Relaxed structures: Au3Ag2In2Sn3

Hydrostatic pressure was applied to Au3Ag2In2Sn3. The atoms and the lattice relaxed at each pressure.

Au3Ag2In2Sn3 (Pm), unstable to distortion according to a learned potential, relaxed in PBEsol (Quantum ESPRESSO):
{"group": "Pm", "cell": {"a": 5.798, "b": 4.048, "c": 9.719, "beta": 107.04}, "sites": [["Ag", "1a", 0.3605, 0, 0.6889], ["Ag", "1b", 0.7292, 0.5, 0.1127], ["Au", "1b", 0.279, 0.5, 0.1894], ["Au", "1b", 0.5154, 0.5, 0.5], ["Au", "1b", 0.7139, 0.5, 0.808], ["In", "1a", 0.6316, 0, 0.2917], ["In", "1b", 0.2765, 0.5, 0.8834], ["Sn", "1a", 0.1561, 0, 0.3802], ["Sn", "1a", 0.8614, 0, 0.6391], ["Sn", "1a", 0.9765, 0, 0.0067]]}

Au3Ag2In2Sn3 (Pm), at 1.5 GPa, relaxed in r2SCAN (VASP):
{"group": "Pm", "cell": {"a": 5.77, "b": 4.049, "c": 9.915, "beta": 106.57}, "sites": [["Ag", "1a", 0.3549, 0, 0.6872], ["Ag", "1b", 0.7244, 0.5, 0.1097], ["Au", "1b", 0.2778, 0.5, 0.1898], ["Au", "1b", 0.5206, 0.5, 0.5], ["Au", "1b", 0.7139, 0.5, 0.8104], ["In", "1a", 0.637, 0, 0.2923], ["In", "1b", 0.272, 0.5, 0.8827], ["Sn", "1a", 0.1628, 0, 0.3818], ["Sn", "1a", 0.8552, 0, 0.6393], ["Sn", "1a", 0.9813, 0, 0.0069]]}

Au3Ag2In2Sn3 (Pm), at 1.5 GPa, relaxed in PBEsol (Quantum ESPRESSO):
{"group": "Pm", "cell": {"a": 5.787, "b": 3.993, "c": 9.666, "beta": 106.68}, "sites": [["Ag", "1a", 0.3614, 0, 0.6874], ["Ag", "1b", 0.7269, 0.5, 0.1129], ["Au", "1b", 0.2765, 0.5, 0.1892], ["Au", "1b", 0.5169, 0.5, 0.4995], ["Au", "1b", 0.715, 0.5, 0.8085], ["In", "1a", 0.6313, 0, 0.2941], ["In", "1b", 0.2776, 0.5, 0.8834], ["Sn", "1a", 0.1521, 0, 0.3799], ["Sn", "1a", 0.8652, 0, 0.6388], ["Sn", "1a", 0.9772, 0, 0.0064]]}

Au3Ag2In2Sn3 (Pm), at 3 GPa, relaxed in r2SCAN (VASP):
{"group": "Pm", "cell": {"a": 5.743, "b": 4.005, "c": 9.87, "beta": 106.26}, "sites": [["Ag", "1a", 0.3573, 0, 0.6863], ["Ag", "1b", 0.7213, 0.5, 0.1094], ["Au", "1b", 0.2745, 0.5, 0.19], ["Au", "1b", 0.522, 0.5, 0.4995], ["Au", "1b", 0.7162, 0.5, 0.8109], ["In", "1a", 0.6362, 0, 0.2937], ["In", "1b", 0.2721, 0.5, 0.8819], ["Sn", "1a", 0.1595, 0, 0.3823], ["Sn", "1a", 0.8587, 0, 0.6388], ["Sn", "1a", 0.9822, 0, 0.0072]]}

Au3Ag2In2Sn3 (Pm), at 3 GPa, relaxed in PBEsol (Quantum ESPRESSO):
{"group": "Pm", "cell": {"a": 5.772, "b": 3.95, "c": 9.622, "beta": 106.46}, "sites": [["Ag", "1a", 0.362, 0, 0.6865], ["Ag", "1b", 0.7253, 0.5, 0.113], ["Au", "1b", 0.2749, 0.5, 0.1891], ["Au", "1b", 0.5178, 0.5, 0.4994], ["Au", "1b", 0.7158, 0.5, 0.8089], ["In", "1a", 0.6312, 0, 0.2956], ["In", "1b", 0.2781, 0.5, 0.8833], ["Sn", "1a", 0.1492, 0, 0.3797], ["Sn", "1a", 0.8679, 0, 0.6385], ["Sn", "1a", 0.9778, 0, 0.0063]]}

Au3Ag2In2Sn3 (Pm), at 6 GPa, relaxed in r2SCAN (VASP):
{"group": "Pm", "cell": {"a": 5.697, "b": 3.938, "c": 9.777, "beta": 105.91}, "sites": [["Ag", "1a", 0.3606, 0, 0.6852], ["Ag", "1b", 0.7183, 0.5, 0.1095], ["Au", "1b", 0.2705, 0.5, 0.1904], ["Au", "1b", 0.523, 0.5, 0.499], ["Au", "1b", 0.7191, 0.5, 0.8112], ["In", "1a", 0.6347, 0, 0.2955], ["In", "1b", 0.2729, 0.5, 0.8814], ["Sn", "1a", 0.1539, 0, 0.3828], ["Sn", "1a", 0.864, 0, 0.6377], ["Sn", "1a", 0.9829, 0, 0.0072]]}

Au3Ag2In2Sn3 (Pm), at 6 GPa, relaxed in PBEsol (Quantum ESPRESSO):
{"group": "Pm", "cell": {"a": 5.719, "b": 3.891, "c": 9.558, "beta": 106.1}, "sites": [["Ag", "1a", 0.3644, 0, 0.6861], ["Ag", "1b", 0.722, 0.5, 0.1124], ["Au", "1b", 0.2713, 0.5, 0.1895], ["Au", "1b", 0.5193, 0.5, 0.499], ["Au", "1b", 0.7185, 0.5, 0.8093], ["In", "1a", 0.6305, 0, 0.2964], ["In", "1b", 0.2779, 0.5, 0.8828], ["Sn", "1a", 0.146, 0, 0.3808], ["Sn", "1a", 0.8714, 0, 0.6373], ["Sn", "1a", 0.9787, 0, 0.0064]]}
